Relaxed structures: HfZrTi4N6

In HfZrTi4N6, one N atom in 24 (site 2 of 6) was replaced by C, O or F. All runs used one cell of 48 atoms, in which the atoms and the lattice relaxed.

HfZrTi4N6 (P3m1), relaxed in r2SCAN+D3(BJ):
{"group": "P3m1", "cell": {"a": 3.068, "c": 14.966}, "sites": [["Hf", "1c", "2/3", "1/3", 0.3294], ["N", "1a", 0, 0, 0.2414], ["N", "1a", 0, 0, 0.7623], ["N", "1b", "1/3", "2/3", 0.4171], ["N", "1b", "1/3", "2/3", 0.9212], ["N", "1c", "2/3", "1/3", 0.0805], ["N", "1c", "2/3", "1/3", 0.5775], ["Ti", "1a", 0, 0, 0.0012], ["Ti", "1a", 0, 0, 0.4995], ["Ti", "1b", "1/3", "2/3", 0.1592], ["Ti", "1c", "2/3", "1/3", 0.841], ["Zr", "1b", "1/3", "2/3", 0.6697]]}

HfZrTi4N6 (P3m1), relaxed in HSE06:
{"group": "P3m1", "cell": {"a": 3.063, "c": 14.955}, "sites": [["Hf", "1a", 0, 0, 0.6705], ["N", "1a", 0, 0, 0.4225], ["N", "1a", 0, 0, 0.9198], ["N", "1b", "1/3", "2/3", 0.2373], ["N", "1b", "1/3", "2/3", 0.7595], ["N", "1c", "2/3", "1/3", 0.079], ["N", "1c", "2/3", "1/3", 0.5819], ["Ti", "1a", 0, 0, 0.1592], ["Ti", "1b", "1/3", "2/3", 0.5003], ["Ti", "1b", "1/3", "2/3", 0.9987], ["Ti", "1c", "2/3", "1/3", 0.8412], ["Zr", "1c", "2/3", "1/3", 0.3301]]}

HfZrTi4N6 (P3m1), relaxed in HISS:
{"group": "P3m1", "cell": {"a": 3.054, "c": 14.917}, "sites": [["Hf", "1c", "2/3", "1/3", 0.3294], ["N", "1a", 0, 0, 0.2405], ["N", "1a", 0, 0, 0.763], ["N", "1b", "1/3", "2/3", 0.418], ["N", "1b", "1/3", "2/3", 0.921], ["N", "1c", "2/3", "1/3", 0.0802], ["N", "1c", "2/3", "1/3", 0.5773], ["Ti", "1a", 0, 0, 0.0014], ["Ti", "1a", 0, 0, 0.4997], ["Ti", "1b", "1/3", "2/3", 0.1587], ["Ti", "1c", "2/3", "1/3", 0.8409], ["Zr", "1b", "1/3", "2/3", 0.6699]]}

C substituting for N (site 2 of 6) in HfZrTi4N6 (P3m1), 1 in 24, relaxed in r2SCAN:
{"group": "P3m1", "cell": {"a": 6.168, "c": 15.035}, "sites": [["C", "1a", 0, 0, 0.5821], ["Hf", "1c", "2/3", "1/3", 0.6702], ["Hf", "3d", 0.1659, 0.3318, 0.6701], ["N", "1a", 0, 0, 0.079], ["N", "1b", "1/3", "2/3", 0.2375], ["N", "1b", "1/3", "2/3", 0.7596], ["N", "1c", "2/3", "1/3", 0.4209], ["N", "1c", "2/3", "1/3", 0.9198], ["N", "3d", 0.1667, 0.3335, 0.9196], ["N", "3d", 0.1671, 0.3341, 0.4216], ["N", "3d", 0.3338, 0.1669, 0.2379], ["N", "3d", 0.3351, 0.1675, 0.7588], ["N", "3d", 0.5, 0.0001, 0.079], ["N", "3d", 0.5001, 0.0001, 0.583], ["Ti", "1a", 0, 0, 0.8409], ["Ti", "1b", "1/3", "2/3", 0.5001], ["Ti", "1b", "1/3", "2/3", 0.999], ["Ti", "1c", "2/3", "1/3", 0.1589], ["Ti", "3d", 0.1667, 0.3334, 0.1593], ["Ti", "3d", 0.3282, 0.1641, 0.5012], ["Ti", "3d", 0.3328, 0.1664, 0.9986], ["Ti", "3d", 0.5002, 0.0004, 0.8416], ["Zr", "1a", 0, 0, 0.3301], ["Zr", "3d", 0.0008, 0.5004, 0.3299]]}

C substituting for N (site 2 of 6) in HfZrTi4N6 (P3m1), 1 in 24, relaxed in PBEsol:
{"group": "P3m1", "cell": {"a": 6.125, "c": 14.936}, "sites": [["C", "1a", 0, 0, 0.5815], ["Hf", "1c", "2/3", "1/3", 0.6704], ["Hf", "3d", 0.1662, 0.3325, 0.6703], ["N", "1a", 0, 0, 0.079], ["N", "1b", "1/3", "2/3", 0.2372], ["N", "1b", "1/3", "2/3", 0.7606], ["N", "1c", "2/3", "1/3", 0.4211], ["N", "1c", "2/3", "1/3", 0.9201], ["N", "3d", 0.1667, 0.3334, 0.9198], ["N", "3d", 0.167, 0.3341, 0.4217], ["N", "3d", 0.3336, 0.1668, 0.2375], ["N", "3d", 0.3346, 0.1673, 0.7597], ["N", "3d", 0.5, 0.0001, 0.079], ["N", "3d", 0.5001, 0.0002, 0.5821], ["Ti", "1a", 0, 0, 0.8409], ["Ti", "1b", "1/3", "2/3", 0.5002], ["Ti", "1b", "1/3", "2/3", 0.9992], ["Ti", "1c", "2/3", "1/3", 0.1588], ["Ti", "3d", 0.1666, 0.3333, 0.1591], ["Ti", "3d", 0.3295, 0.1648, 0.5009], ["Ti", "3d", 0.3329, 0.1665, 0.9989], ["Ti", "3d", 0.5002, 0.0005, 0.8416], ["Zr", "1a", 0, 0, 0.3299], ["Zr", "3d", 0.0005, 0.5003, 0.3298]]}

C substituting for N (site 2 of 6) in HfZrTi4N6 (P3m1), 1 in 24, relaxed in r2SCAN+D3(BJ):
{"group": "P3m1", "cell": {"a": 6.142, "c": 14.978}, "sites": [["C", "1a", 0, 0, 0.582], ["Hf", "1c", "2/3", "1/3", 0.6703], ["Hf", "3d", 0.1659, 0.3319, 0.6702], ["N", "1a", 0, 0, 0.079], ["N", "1b", "1/3", "2/3", 0.2373], ["N", "1b", "1/3", "2/3", 0.7599], ["N", "1c", "2/3", "1/3", 0.4211], ["N", "1c", "2/3", "1/3", 0.9199], ["N", "3d", 0.1667, 0.3335, 0.9197], ["N", "3d", 0.1671, 0.3341, 0.4217], ["N", "3d", 0.3338, 0.1669, 0.2377], ["N", "3d", 0.335, 0.1675, 0.7591], ["N", "3d", 0.5, 0.0001, 0.079], ["N", "3d", 0.5001, 0.0001, 0.5828], ["Ti", "1a", 0, 0, 0.8409], ["Ti", "1b", "1/3", "2/3", 0.5002], ["Ti", "1b", "1/3", "2/3", 0.9991], ["Ti", "1c", "2/3", "1/3", 0.1588], ["Ti", "3d", 0.1667, 0.3334, 0.1592], ["Ti", "3d", 0.3285, 0.1643, 0.5012], ["Ti", "3d", 0.3328, 0.1664, 0.9986], ["Ti", "3d", 0.5002, 0.0005, 0.8416], ["Zr", "1a", 0, 0, 0.33], ["Zr", "3d", 0.0007, 0.5004, 0.3298]]}

C substituting for N (site 2 of 6) in HfZrTi4N6 (P3m1), 1 in 24, relaxed in HSE06:
{"group": "P3m1", "cell": {"a": 6.132, "c": 14.97}, "sites": [["C", "1a", 0, 0, 0.5812], ["Hf", "1c", "2/3", "1/3", 0.6703], ["Hf", "3d", 0.1659, 0.3319, 0.6701], ["N", "1a", 0, 0, 0.0791], ["N", "1b", "1/3", "2/3", 0.2368], ["N", "1b", "1/3", "2/3", 0.7608], ["N", "1c", "2/3", "1/3", 0.421], ["N", "1c", "2/3", "1/3", 0.9201], ["N", "3d", 0.1668, 0.3336, 0.92], ["N", "3d", 0.1671, 0.3341, 0.4217], ["N", "3d", 0.334, 0.167, 0.2371], ["N", "3d", 0.3351, 0.1676, 0.7599], ["N", "3d", 0.5001, 0.0001, 0.0791], ["N", "3d", 0.5001, 0.0002, 0.5818], ["Ti", "1a", 0, 0, 0.8414], ["Ti", "1b", "1/3", "2/3", 0.5], ["Ti", "1b", "1/3", "2/3", 0.9989], ["Ti", "1c", "2/3", "1/3", 0.1591], ["Ti", "3d", 0.1668, 0.3336, 0.1596], ["Ti", "3d", 0.328, 0.164, 0.5011], ["Ti", "3d", 0.3327, 0.1663, 0.9984], ["Ti", "3d", 0.5003, 0.0005, 0.8422], ["Zr", "1a", 0, 0, 0.3296], ["Zr", "3d", 0.001, 0.5005, 0.3295]]}

C substituting for N (site 2 of 6) in HfZrTi4N6 (P3m1), 1 in 24, relaxed in HISS:
{"group": "P3m1", "cell": {"a": 6.114, "c": 14.929}, "sites": [["C", "1a", 0, 0, 0.5813], ["Hf", "1c", "2/3", "1/3", 0.6704], ["Hf", "3d", 0.1658, 0.3316, 0.6701], ["N", "1a", 0, 0, 0.0791], ["N", "1b", "1/3", "2/3", 0.2366], ["N", "1b", "1/3", "2/3", 0.7608], ["N", "1c", "2/3", "1/3", 0.421], ["N", "1c", "2/3", "1/3", 0.9201], ["N", "3d", 0.1668, 0.3337, 0.92], ["N", "3d", 0.167, 0.334, 0.4218], ["N", "3d", 0.3342, 0.1671, 0.2369], ["N", "3d", 0.3353, 0.1677, 0.76], ["N", "3d", 0.5001, 0.0002, 0.0791], ["N", "3d", 0.5001, 0.0002, 0.5819], ["Ti", "1a", 0, 0, 0.8415], ["Ti", "1b", "1/3", "2/3", 0.4999], ["Ti", "1b", "1/3", "2/3", 0.9986], ["Ti", "1c", "2/3", "1/3", 0.1592], ["Ti", "3d", 0.1669, 0.3337, 0.1595], ["Ti", "3d", 0.3274, 0.1637, 0.5014], ["Ti", "3d", 0.3326, 0.1663, 0.9982], ["Ti", "3d", 0.5003, 0.0005, 0.8424], ["Zr", "1a", 0, 0, 0.3294], ["Zr", "3d", 0.0011, 0.5006, 0.3294]]}

O substituting for N (site 2 of 6) in HfZrTi4N6 (P3m1), 1 in 24, relaxed in r2SCAN:
{"group": "P3m1", "cell": {"a": 6.162, "c": 15.039}, "sites": [["Hf", "1c", "2/3", "1/3", 0.6711], ["Hf", "3d", 0.1702, 0.3404, 0.6727], ["N", "1a", 0, 0, 0.0789], ["N", "1b", "1/3", "2/3", 0.2384], ["N", "1b", "1/3", "2/3", 0.7597], ["N", "1c", "2/3", "1/3", 0.4191], ["N", "1c", "2/3", "1/3", 0.9191], ["N", "3d", 0.1656, 0.3313, 0.4236], ["N", "3d", 0.1664, 0.3329, 0.9196], ["N", "3d", 0.3314, 0.1657, 0.7583], ["N", "3d", 0.3322, 0.1661, 0.2379], ["N", "3d", 0.5001, 0.0001, 0.0788], ["N", "3d", 0.5002, 0.0005, 0.5833], ["O", "1a", 0, 0, 0.5846], ["Ti", "1a", 0, 0, 0.8412], ["Ti", "1b", "1/3", "2/3", 0.5002], ["Ti", "1b", "1/3", "2/3", 0.9987], ["Ti", "1c", "2/3", "1/3", 0.1588], ["Ti", "3d", 0.0012, 0.5006, 0.8397], ["Ti", "3d", 0.1668, 0.3336, 0.1579], ["Ti", "3d", 0.3339, 0.167, 0.9998], ["Ti", "3d", 0.3532, 0.1766, 0.4977], ["Zr", "1a", 0, 0, 0.3314], ["Zr", "3d", 0.5004, 0.0008, 0.3304]]}

O substituting for N (site 2 of 6) in HfZrTi4N6 (P3m1), 1 in 24, relaxed in PBEsol:
{"group": "P3m1", "cell": {"a": 6.118, "c": 14.942}, "sites": [["Hf", "1c", "2/3", "1/3", 0.6709], ["Hf", "3d", 0.1697, 0.3393, 0.6726], ["N", "1a", 0, 0, 0.0788], ["N", "1b", "1/3", "2/3", 0.238], ["N", "1b", "1/3", "2/3", 0.7604], ["N", "1c", "2/3", "1/3", 0.4197], ["N", "1c", "2/3", "1/3", 0.9194], ["N", "3d", 0.1657, 0.3314, 0.4235], ["N", "3d", 0.1665, 0.3331, 0.9197], ["N", "3d", 0.332, 0.166, 0.7594], ["N", "3d", 0.3324, 0.1662, 0.2375], ["N", "3d", 0.5, 0, 0.0788], ["N", "3d", 0.5, 0, 0.5825], ["O", "1a", 0, 0, 0.5828], ["Ti", "1a", 0, 0, 0.8412], ["Ti", "1b", "1/3", "2/3", 0.5004], ["Ti", "1b", "1/3", "2/3", 0.999], ["Ti", "1c", "2/3", "1/3", 0.1586], ["Ti", "3d", 0.0003, 0.5001, 0.8399], ["Ti", "3d", 0.1668, 0.3336, 0.1581], ["Ti", "3d", 0.3341, 0.1671, 0.9997], ["Ti", "3d", 0.3512, 0.1756, 0.498], ["Zr", "1a", 0, 0, 0.3311], ["Zr", "3d", 0.5002, 0.0005, 0.3301]]}

O substituting for N (site 2 of 6) in HfZrTi4N6 (P3m1), 1 in 24, relaxed in r2SCAN+D3(BJ):
{"group": "P3m1", "cell": {"a": 6.136, "c": 14.982}, "sites": [["Hf", "1c", "2/3", "1/3", 0.6712], ["Hf", "3d", 0.1701, 0.3402, 0.6727], ["N", "1a", 0, 0, 0.0788], ["N", "1b", "1/3", "2/3", 0.2382], ["N", "1b", "1/3", "2/3", 0.76], ["N", "1c", "2/3", "1/3", 0.4194], ["N", "1c", "2/3", "1/3", 0.9192], ["N", "3d", 0.1656, 0.3313, 0.4237], ["N", "3d", 0.1665, 0.3329, 0.9196], ["N", "3d", 0.3315, 0.1657, 0.7586], ["N", "3d", 0.3323, 0.1661, 0.2377], ["N", "3d", 0.5, 0.0001, 0.0787], ["N", "3d", 0.5002, 0.0004, 0.5831], ["O", "1a", 0, 0, 0.584], ["Ti", "1a", 0, 0, 0.8412], ["Ti", "1b", "1/3", "2/3", 0.5003], ["Ti", "1b", "1/3", "2/3", 0.9988], ["Ti", "1c", "2/3", "1/3", 0.1587], ["Ti", "3d", 0.0009, 0.5005, 0.8397], ["Ti", "3d", 0.1668, 0.3336, 0.1579], ["Ti", "3d", 0.3339, 0.167, 0.9998], ["Ti", "3d", 0.3524, 0.1762, 0.4979], ["Zr", "1a", 0, 0, 0.3313], ["Zr", "3d", 0.5003, 0.0007, 0.3303]]}

O substituting for N (site 2 of 6) in HfZrTi4N6 (P3m1), 1 in 24, relaxed in HSE06:
{"group": "P3m1", "cell": {"a": 6.127, "c": 14.977}, "sites": [["Hf", "1c", "2/3", "1/3", 0.6717], ["Hf", "3d", 0.1702, 0.3404, 0.6731], ["N", "1a", 0, 0, 0.079], ["N", "1b", "1/3", "2/3", 0.2382], ["N", "1b", "1/3", "2/3", 0.761], ["N", "1c", "2/3", "1/3", 0.4178], ["N", "1c", "2/3", "1/3", 0.9194], ["N", "3d", 0.1655, 0.3309, 0.4238], ["N", "3d", 0.1663, 0.3326, 0.92], ["N", "3d", 0.3314, 0.1657, 0.7598], ["N", "3d", 0.3321, 0.1661, 0.2373], ["N", "3d", 0.5002, 0.0003, 0.5825], ["N", "3d", 0.5002, 0.0004, 0.0788], ["O", "1a", 0, 0, 0.5841], ["Ti", "1a", 0, 0, 0.8411], ["Ti", "1b", "1/3", "2/3", 0.4992], ["Ti", "1b", "1/3", "2/3", 0.9991], ["Ti", "1c", "2/3", "1/3", 0.1588], ["Ti", "3d", 0.0027, 0.5014, 0.8395], ["Ti", "3d", 0.167, 0.334, 0.1573], ["Ti", "3d", 0.3337, 0.1668, 0.0005], ["Ti", "3d", 0.3562, 0.1781, 0.4969], ["Zr", "1a", 0, 0, 0.3313], ["Zr", "3d", 0.5006, 0.0012, 0.3304]]}

O substituting for N (site 2 of 6) in HfZrTi4N6 (P3m1), 1 in 24, relaxed in HISS:
{"group": "P3m1", "cell": {"a": 6.11, "c": 14.938}, "sites": [["Hf", "1c", "2/3", "1/3", 0.6723], ["Hf", "3d", 0.1703, 0.3406, 0.6732], ["N", "1a", 0, 0, 0.079], ["N", "1b", "1/3", "2/3", 0.2382], ["N", "1b", "1/3", "2/3", 0.761], ["N", "1c", "2/3", "1/3", 0.4168], ["N", "1c", "2/3", "1/3", 0.9194], ["N", "3d", 0.1654, 0.3308, 0.424], ["N", "3d", 0.1662, 0.3324, 0.92], ["N", "3d", 0.3312, 0.1656, 0.7599], ["N", "3d", 0.3322, 0.1661, 0.2371], ["N", "3d", 0.5002, 0.0004, 0.5827], ["N", "3d", 0.5003, 0.0006, 0.0787], ["O", "1a", 0, 0, 0.5847], ["Ti", "1a", 0, 0, 0.841], ["Ti", "1b", "1/3", "2/3", 0.4988], ["Ti", "1b", "1/3", "2/3", 0.999], ["Ti", "1c", "2/3", "1/3", 0.1588], ["Ti", "3d", 0.0036, 0.5018, 0.8395], ["Ti", "3d", 0.167, 0.3341, 0.1571], ["Ti", "3d", 0.3333, 0.1667, 0.0005], ["Ti", "3d", 0.3582, 0.1791, 0.4968], ["Zr", "1a", 0, 0, 0.3313], ["Zr", "3d", 0.5005, 0.001, 0.3304]]}

F substituting for N (site 2 of 6) in HfZrTi4N6 (P3m1), 1 in 24, relaxed in r2SCAN:
{"group": "P3m1", "cell": {"a": 6.169, "c": 15.086}, "sites": [["F", "1a", 0, 0, 0.581], ["Hf", "1c", "2/3", "1/3", 0.6706], ["Hf", "3d", 0.1749, 0.3497, 0.6766], ["N", "1a", 0, 0, 0.079], ["N", "1b", "1/3", "2/3", 0.2375], ["N", "1b", "1/3", "2/3", 0.7633], ["N", "1c", "2/3", "1/3", 0.4145], ["N", "1c", "2/3", "1/3", 0.9198], ["N", "3d", 0.1647, 0.3293, 0.4242], ["N", "3d", 0.1662, 0.3324, 0.9202], ["N", "3d", 0.3317, 0.1658, 0.7591], ["N", "3d", 0.3323, 0.1661, 0.2374], ["N", "3d", 0.5002, 0.0004, 0.0788], ["N", "3d", 0.5003, 0.0006, 0.5835], ["Ti", "1a", 0, 0, 0.8421], ["Ti", "1b", "1/3", "2/3", 0.5001], ["Ti", "1b", "1/3", "2/3", 0.9988], ["Ti", "1c", "2/3", "1/3", 0.1586], ["Ti", "3d", 0.1671, 0.3342, 0.1574], ["Ti", "3d", 0.3339, 0.167, 0.0006], ["Ti", "3d", 0.3659, 0.183, 0.4943], ["Ti", "3d", 0.5, 0, 0.8397], ["Zr", "1a", 0, 0, 0.3316], ["Zr", "3d", 0.001, 0.5005, 0.3293]]}

F substituting for N (site 2 of 6) in HfZrTi4N6 (P3m1), 1 in 24, relaxed in PBEsol:
{"group": "P3m1", "cell": {"a": 6.124, "c": 14.995}, "sites": [["F", "1a", 0, 0, 0.5766], ["Hf", "1c", "2/3", "1/3", 0.6703], ["Hf", "3d", 0.1731, 0.3461, 0.6764], ["N", "1a", 0, 0, 0.079], ["N", "1b", "1/3", "2/3", 0.2371], ["N", "1b", "1/3", "2/3", 0.7628], ["N", "1c", "2/3", "1/3", 0.4153], ["N", "1c", "2/3", "1/3", 0.9204], ["N", "3d", 0.0006, 0.5003, 0.5828], ["N", "3d", 0.1649, 0.3297, 0.424], ["N", "3d", 0.1665, 0.333, 0.9203], ["N", "3d", 0.3323, 0.1662, 0.2371], ["N", "3d", 0.3333, 0.1667, 0.7605], ["N", "3d", 0.5001, 0.0003, 0.0788], ["Ti", "1a", 0, 0, 0.842], ["Ti", "1b", "1/3", "2/3", 0.5006], ["Ti", "1b", "1/3", "2/3", 0.9994], ["Ti", "1c", "2/3", "1/3", 0.1584], ["Ti", "3d", 0.1669, 0.3339, 0.1576], ["Ti", "3d", 0.3337, 0.1668, 0.0006], ["Ti", "3d", 0.3645, 0.1823, 0.4946], ["Ti", "3d", 0.5012, 0.0024, 0.8402], ["Zr", "1a", 0, 0, 0.3313], ["Zr", "3d", 0.001, 0.5005, 0.3291]]}

F substituting for N (site 2 of 6) in HfZrTi4N6 (P3m1), 1 in 24, relaxed in r2SCAN+D3(BJ):
{"group": "P3m1", "cell": {"a": 6.143, "c": 15.03}, "sites": [["F", "1a", 0, 0, 0.5802], ["Hf", "1c", "2/3", "1/3", 0.6707], ["Hf", "3d", 0.1744, 0.3489, 0.6765], ["N", "1a", 0, 0, 0.0789], ["N", "1b", "1/3", "2/3", 0.2373], ["N", "1b", "1/3", "2/3", 0.7633], ["N", "1c", "2/3", "1/3", 0.4148], ["N", "1c", "2/3", "1/3", 0.92], ["N", "3d", 0.1647, 0.3293, 0.4243], ["N", "3d", 0.1662, 0.3325, 0.9202], ["N", "3d", 0.332, 0.166, 0.7594], ["N", "3d", 0.3323, 0.1662, 0.2372], ["N", "3d", 0.5001, 0.0003, 0.5833], ["N", "3d", 0.5002, 0.0004, 0.0787], ["Ti", "1a", 0, 0, 0.8421], ["Ti", "1b", "1/3", "2/3", 0.5002], ["Ti", "1b", "1/3", "2/3", 0.9989], ["Ti", "1c", "2/3", "1/3", 0.1586], ["Ti", "3d", 0.1671, 0.3342, 0.1574], ["Ti", "3d", 0.3339, 0.1669, 0.0006], ["Ti", "3d", 0.3652, 0.1826, 0.4945], ["Ti", "3d", 0.5003, 0.0007, 0.8398], ["Zr", "1a", 0, 0, 0.3314], ["Zr", "3d", 0.0011, 0.5006, 0.3292]]}

F substituting for N (site 2 of 6) in HfZrTi4N6 (P3m1), 1 in 24, relaxed in HSE06:
{"group": "P3m1", "cell": {"a": 6.135, "c": 15.028}, "sites": [["F", "1a", 0, 0, 0.5793], ["Hf", "1c", "2/3", "1/3", 0.6714], ["Hf", "3d", 0.1745, 0.3491, 0.6769], ["N", "1a", 0, 0, 0.0791], ["N", "1b", "1/3", "2/3", 0.2375], ["N", "1b", "1/3", "2/3", 0.7644], ["N", "1c", "2/3", "1/3", 0.4126], ["N", "1c", "2/3", "1/3", 0.9202], ["N", "3d", 0.1646, 0.3292, 0.4243], ["N", "3d", 0.1659, 0.3318, 0.9207], ["N", "3d", 0.332, 0.166, 0.2367], ["N", "3d", 0.3324, 0.1662, 0.7609], ["N", "3d", 0.5, 0.0001, 0.5828], ["N", "3d", 0.5004, 0.0007, 0.0788], ["Ti", "1a", 0, 0, 0.8424], ["Ti", "1b", "1/3", "2/3", 0.4987], ["Ti", "1b", "1/3", "2/3", 0.999], ["Ti", "1c", "2/3", "1/3", 0.1588], ["Ti", "3d", 0.0018, 0.5009, 0.8397], ["Ti", "3d", 0.1676, 0.3352, 0.1569], ["Ti", "3d", 0.3342, 0.1671, 0.0014], ["Ti", "3d", 0.3691, 0.1845, 0.4937], ["Zr", "1a", 0, 0, 0.3315], ["Zr", "3d", 0.0006, 0.5003, 0.329]]}

F substituting for N (site 2 of 6) in HfZrTi4N6 (P3m1), 1 in 24, relaxed in HISS:
{"group": "P3m1", "cell": {"a": 6.118, "c": 14.987}, "sites": [["F", "1a", 0, 0, 0.5805], ["Hf", "1c", "2/3", "1/3", 0.6722], ["Hf", "3d", 0.1751, 0.3502, 0.6769], ["N", "1a", 0, 0, 0.079], ["N", "1b", "1/3", "2/3", 0.2375], ["N", "1b", "1/3", "2/3", 0.7649], ["N", "1c", "2/3", "1/3", 0.4114], ["N", "1c", "2/3", "1/3", 0.9201], ["N", "3d", 0.1645, 0.3291, 0.4244], ["N", "3d", 0.1657, 0.3313, 0.9208], ["N", "3d", 0.3316, 0.1658, 0.7608], ["N", "3d", 0.3319, 0.166, 0.2365], ["N", "3d", 0.5002, 0.0005, 0.5831], ["N", "3d", 0.5004, 0.0007, 0.0787], ["Ti", "1a", 0, 0, 0.8425], ["Ti", "1b", "1/3", "2/3", 0.4978], ["Ti", "1b", "1/3", "2/3", 0.9985], ["Ti", "1c", "2/3", "1/3", 0.1589], ["Ti", "3d", 0.0037, 0.5018, 0.8395], ["Ti", "3d", 0.1677, 0.3355, 0.1566], ["Ti", "3d", 0.3342, 0.1671, 0.0015], ["Ti", "3d", 0.3712, 0.1856, 0.4937], ["Zr", "1a", 0, 0, 0.3316], ["Zr", "3d", 0.0009, 0.5005, 0.329]]}
